Relaxed structures: TiNi2Al5

In TiNi2Al5, one Al atom in 20 (site 3 of 4) was replaced by Ga or In. All runs used one cell of 32 atoms, in which the atoms and the lattice relaxed.

Ga substituting for Al (site 3 of 4) in TiNi2Al5 (P2/m), 1 in 20, relaxed in r2SCAN:
{"group": "C2/m", "cell": {"a": 10.734, "b": 11.109, "c": 9.191, "beta": 125.11}, "sites": [["Al", "2b", 0, 0.5, 0], ["Al", "2c", 0, 0, 0.5], ["Al", "2d", 0, 0.5, 0.5], ["Al", "4e", 0.25, 0.25, 0], ["Al", "4f", 0.25, 0.25, 0.5], ["Al", "4g", 0, 0.2495, 0], ["Al", "4h", 0, 0.2491, 0.5], ["Al", "8j", 0.0001, 0.3742, 0.7504], ["Al", "8j", 0.0011, 0.1249, 0.25], ["Ga", "2a", 0, 0, 0], ["Ni", "8j", 0.243, 0.3742, 0.7429], ["Ni", "8j", 0.2498, 0.3773, 0.2479], ["Ti", "4i", 0.2489, 0, 0.0034], ["Ti", "4i", 0.2493, 0.5, 0.4964]]}

Ga substituting for Al (site 3 of 4) in TiNi2Al5 (P2/m), 1 in 20, relaxed in PBEsol:
{"group": "C2/m", "cell": {"a": 10.718, "b": 11.11, "c": 9.178, "beta": 125.18}, "sites": [["Al", "2b", 0, 0.5, 0], ["Al", "2c", 0, 0, 0.5], ["Al", "2d", 0, 0.5, 0.5], ["Al", "4e", 0.25, 0.25, 0], ["Al", "4f", 0.25, 0.25, 0.5], ["Al", "4g", 0, 0.2494, 0], ["Al", "4h", 0, 0.2489, 0.5], ["Al", "8j", 0.0001, 0.3746, 0.7504], ["Al", "8j", 0.0014, 0.1243, 0.2499], ["Ga", "2a", 0, 0, 0], ["Ni", "8j", 0.2427, 0.3748, 0.7426], ["Ni", "8j", 0.2498, 0.3779, 0.2475], ["Ti", "4i", 0.2488, 0, 0.0038], ["Ti", "4i", 0.2492, 0.5, 0.4959]]}

Ga substituting for Al (site 3 of 4) in TiNi2Al5 (P2/m), 1 in 20, relaxed in HSE06:
{"group": "C2/m", "cell": {"a": 10.74, "b": 11.185, "c": 9.201, "beta": 125.25}, "sites": [["Al", "2b", 0, 0.5, 0], ["Al", "2c", 0, 0, 0.5], ["Al", "2d", 0, 0.5, 0.5], ["Al", "4e", 0.25, 0.25, 0], ["Al", "4f", 0.25, 0.25, 0.5], ["Al", "4g", 0, 0.25, 0], ["Al", "4h", 0, 0.2496, 0.5], ["Al", "8j", 0, 0.3748, 0.2496], ["Al", "8j", 0.001, 0.1251, 0.25], ["Ga", "2a", 0, 0, 0], ["Ni", "8j", 0.2421, 0.3743, 0.7425], ["Ni", "8j", 0.2495, 0.1219, 0.7515], ["Ti", "4i", 0.2491, 0, 0.0028], ["Ti", "4i", 0.2495, 0.5, 0.4974]]}

In substituting for Al (site 3 of 4) in TiNi2Al5 (P2/m), 1 in 20, relaxed in r2SCAN:
{"group": "C2/m", "cell": {"a": 10.842, "b": 11.227, "c": 9.229, "beta": 125.82}, "sites": [["Al", "2b", 0, 0.5, 0], ["Al", "2c", 0, 0, 0.5], ["Al", "2d", 0, 0.5, 0.5], ["Al", "4e", 0.25, 0.25, 0], ["Al", "4f", 0.25, 0.25, 0.5], ["Al", "4g", 0, 0.2581, 0], ["Al", "4h", 0, 0.2538, 0.5], ["Al", "8j", 0.0012, 0.3774, 0.2511], ["Al", "8j", 0.0018, 0.1317, 0.7464], ["In", "2a", 0, 0, 0], ["Ni", "8j", 0.2399, 0.3716, 0.7433], ["Ni", "8j", 0.2471, 0.1224, 0.7445], ["Ti", "4i", 0.2468, 0, 0.4901], ["Ti", "4i", 0.2481, 0.5, 0.0098]]}

In substituting for Al (site 3 of 4) in TiNi2Al5 (P2/m), 1 in 20, relaxed in PBEsol:
{"group": "C2/m", "cell": {"a": 10.827, "b": 11.227, "c": 9.216, "beta": 125.93}, "sites": [["Al", "2b", 0, 0.5, 0], ["Al", "2c", 0, 0, 0.5], ["Al", "2d", 0, 0.5, 0.5], ["Al", "4e", 0.25, 0.25, 0], ["Al", "4f", 0.25, 0.25, 0.5], ["Al", "4g", 0, 0.2578, 0], ["Al", "4h", 0, 0.2541, 0.5], ["Al", "8j", 0.0012, 0.378, 0.2509], ["Al", "8j", 0.0016, 0.1314, 0.7466], ["In", "2a", 0, 0, 0], ["Ni", "8j", 0.2401, 0.3722, 0.7438], ["Ni", "8j", 0.2468, 0.1217, 0.744], ["Ti", "4i", 0.2466, 0, 0.4891], ["Ti", "4i", 0.2487, 0.5, 0.0108]]}

In substituting for Al (site 3 of 4) in TiNi2Al5 (P2/m), 1 in 20, relaxed in HSE06:
{"group": "C2/m", "cell": {"a": 10.856, "b": 11.324, "c": 9.216, "beta": 125.98}, "sites": [["Al", "2b", 0, 0.5, 0], ["Al", "2c", 0, 0, 0.5], ["Al", "2d", 0, 0.5, 0.5], ["Al", "4e", 0.25, 0.25, 0], ["Al", "4f", 0.25, 0.25, 0.5], ["Al", "4g", 0, 0.2582, 0], ["Al", "4h", 0, 0.2453, 0.5], ["Al", "8j", 0.2444, 0.3679, 0.7462], ["Al", "8j", 0.2496, 0.3779, 0.2511], ["In", "2a", 0, 0, 0], ["Ni", "8j", 0.0025, 0.3784, 0.2564], ["Ni", "8j", 0.0048, 0.1285, 0.7434], ["Ti", "4i", 0.2383, 0.5, 0.9898], ["Ti", "4i", 0.2427, 0, 0.489]]}
